Relaxed structures: Ni3Ge

Films of Ni3Ge with (100) faces were cut to different thicknesses. Each has the bulk's composition, and bare surfaces. The in-plane lattice was held at the bulk's, and all atoms relaxed.

Ni3Ge (I4/mmm), relaxed in r2SCAN:
{"group": "I4/mmm", "cell": {"a": 3.605, "c": 6.796}, "sites": [["Ge", "2b", 0, 0, 0.5], ["Ni", "2a", 0, 0, 0], ["Ni", "4d", 0, 0.5, 0.25]]}

Ni3Ge (I4/mmm), relaxed in PBEsol:
{"group": "I4/mmm", "cell": {"a": 3.59, "c": 6.806}, "sites": [["Ge", "2b", 0, 0, 0.5], ["Ni", "2a", 0, 0, 0], ["Ni", "4d", 0, 0.5, 0.25]]}

The (100) surface of Ni3Ge (I4/mmm), 3.6 Å film, relaxed in r2SCAN:
8
Lattice="6.7956 0 0 0 3.6048 0 0 0 14.7936" pbc="T T F"
Ni 3.398 1.802 6.439
Ni 1.578 0 6.562
Ni 5.217 0 6.562
Ge 0 1.802 6.642
Ge 3.398 0 8.151
Ni 1.82 1.802 8.232
Ni 4.976 1.802 8.232
Ni 0 0 8.355

The (100) surface of Ni3Ge (I4/mmm), 3.6 Å film, relaxed in PBEsol:
8
Lattice="6.8081 0 0 0 3.5895 0 0 0 14.7936" pbc="T T F"
Ni 3.404 1.795 6.449
Ni 1.592 0 6.563
Ni 5.216 0 6.563
Ge 0 1.795 6.634
Ge 3.404 0 8.159
Ni 1.812 1.795 8.231
Ni 4.996 1.795 8.231
Ni 0 0 8.344

The (100) surface of Ni3Ge (I4/mmm), 5.4 Å film, relaxed in r2SCAN:
12
Lattice="6.7956 0 0 0 3.6048 0 0 0 16.5872" pbc="T T F"
Ge 0 1.802 6.433
Ni 1.619 0 6.556
Ni 5.177 0 6.556
Ni 3.398 1.802 6.638
Ni 0 0 8.294
Ge 3.398 0 8.294
Ni 1.619 1.802 8.294
Ni 5.176 1.802 8.294
Ni 3.398 1.802 9.95
Ni 1.619 0 10.031
Ni 5.177 0 10.031
Ge 0 1.802 10.154

The (100) surface of Ni3Ge (I4/mmm), 5.4 Å film, relaxed in PBEsol:
12
Lattice="6.8081 0 0 0 3.5895 0 0 0 16.5872" pbc="T T F"
Ge 0 1.795 6.446
Ni 1.631 0 6.561
Ni 5.177 0 6.561
Ni 3.404 1.795 6.633
Ni 0 0 8.294
Ge 3.404 0 8.294
Ni 1.631 1.795 8.294
Ni 5.177 1.795 8.294
Ni 1.631 0 10.026
Ni 5.177 0 10.026
Ni 3.404 1.795 9.955
Ge 0 1.795 10.141

The (100) surface of Ni3Ge (I4/mmm), 7.2 Å film, relaxed in r2SCAN:
16
Lattice="6.7956 0 0 0 3.6048 0 0 0 18.3808" pbc="T T F"
Ge 0 1.802 6.435
Ni 1.546 0 6.556
Ni 5.25 0 6.556
Ni 3.398 1.802 6.62
Ge 3.398 0 8.185
Ni 1.619 1.802 8.301
Ni 5.177 1.802 8.301
Ni 0 0 8.41
Ni 3.398 1.802 9.97
Ni 1.779 0 10.08
Ni 5.017 0 10.08
Ge 0 1.802 10.196
Ni 0 0 11.761
Ni 1.852 1.802 11.825
Ni 4.944 1.802 11.825
Ge 3.398 0 11.946

The (100) surface of Ni3Ge (I4/mmm), 7.2 Å film, relaxed in PBEsol:
16
Lattice="6.8081 0 0 0 3.5895 0 0 0 18.3808" pbc="T T F"
Ge 0 1.795 6.457
Ni 1.569 0 6.561
Ni 5.239 0 6.561
Ni 3.404 1.795 6.619
Ge 3.404 0 8.201
Ni 1.632 1.795 8.305
Ni 5.176 1.795 8.305
Ni 0 0 8.397
Ni 3.404 1.795 9.984
Ni 1.772 0 10.076
Ni 5.036 0 10.076
Ge 0 1.795 10.18
Ni 0 0 11.762
Ni 1.835 1.795 11.82
Ni 4.973 1.795 11.82
Ge 3.404 0 11.924

The (100) surface of Ni3Ge (I4/mmm), 9.0 Å film, relaxed in r2SCAN:
20
Lattice="6.7956 0 0 0 3.6048 0 0 0 20.1745" pbc="T T F"
Ge 0 1.802 6.454
Ni 1.552 0 6.557
Ni 5.244 0 6.557
Ni 3.398 1.802 6.589
Ge 3.398 0 8.197
Ni 1.671 1.802 8.296
Ni 5.125 1.802 8.296
Ni 0 0 8.403
Ni 1.783 0 10.087
Ni 5.013 0 10.087
Ge 0 1.802 10.087
Ni 3.398 1.802 10.087
Ni 0 0 11.772
Ni 1.671 1.802 11.879
Ni 5.125 1.802 11.879
Ge 3.398 0 11.977
Ni 1.552 0 13.617
Ni 5.244 0 13.617
Ni 3.398 1.802 13.585
Ge 0 1.802 13.721

The (100) surface of Ni3Ge (I4/mmm), 9.0 Å film, relaxed in PBEsol:
20
Lattice="6.8081 0 0 0 3.5895 0 0 0 20.1745" pbc="T T F"
Ge 0 1.795 6.473
Ni 1.57 0 6.566
Ni 5.238 0 6.566
Ni 3.404 1.795 6.596
Ge 3.404 0 8.214
Ni 1.676 1.795 8.302
Ni 5.132 1.795 8.302
Ni 0 0 8.397
Ni 1.777 0 10.087
Ni 5.031 0 10.087
Ge 0 1.795 10.087
Ni 3.404 1.795 10.087
Ni 0 0 11.777
Ni 1.676 1.795 11.872
Ni 5.132 1.795 11.872
Ge 3.404 0 11.961
Ni 1.57 0 13.608
Ni 5.238 0 13.608
Ni 3.404 1.795 13.578
Ge 0 1.795 13.701
